Relaxed structures: TaV3C4

In TaV3C4, every V atom was replaced by Zr or Mo. Each began in the structure of TaV3C4, and the atoms and the lattice relaxed within its symmetry.

TaMo3C4 (Pm-3m), held on the lattice of TaV3C4, relaxed in PBEsol:
{"group": "Pm-3m", "cell": {"a": 4.222}, "sites": [["C", "1a", 0, 0, 0], ["C", "3c", 0, 0.5, 0.5], ["Mo", "3d", 0, 0, 0.5], ["Ta", "1b", 0.5, 0.5, 0.5]]}
